ReAsBr (P-6m2)

This crystal was modelled from RePBr (P-6m2; itself made from MoS2 by substitution) by replacing P by As.

Structure relaxed by rVV10 in our DFT code. Also run on that structure: r2SCAN (VASP).

Computing times, on virtual CPUs of a shared Intel Xeon (Granite Rapids) server
Method | k-points | One run
rVV10 (our DFT code) | 13×13×3 | 64 s on 1 CPU
r2SCAN (VASP) | 13×13×3 | not given
One run is the wall time to compute the 6-atom cell from scratch, at fixed geometry with those k-points, plus any analysis of its bands, orbitals and charges, which differs between methods.

A machine-learned potential finds that this structure, once disturbed, distorts and gains at least 334 meV per atom. The density of states is a broadened average over interpolated bands, and can be 20% or more from the value at the Fermi level itself. The formation energy's elemental references include the Br2 molecule. The geometry comes from the rVV10 functional, which tends to make lattice constants too large, by up to about 3%.

data_ReAsBr
_symmetry_space_group_name_H-M 'P-6m2'
_symmetry_Int_Tables_number 187
_cell_length_a 3.181
_cell_length_b 3.181
_cell_length_c 13.965
_cell_angle_alpha 90
_cell_angle_beta 90
_cell_angle_gamma 120
loop_
_atom_site_label
_atom_site_fract_x
_atom_site_fract_y
_atom_site_fract_z
As1 0.3333 0.6667 0.1298
Br1 0.6667 0.3333 0.3566
Re1 0.6667 0.3333 0
Re2 0.3333 0.6667 0.5

Method | Formation energy (eV/atom) | Volume per atom (Å³) | Density of states at E_F (states/eV per atom)
rVV10 | 0.345 | 20.39 | 1.00
r2SCAN | n/a | n/a | 0.87

It has no band gap in rVV10, and the states at the Fermi level are mainly Re d.

In rVV10 it is unstable against its elements.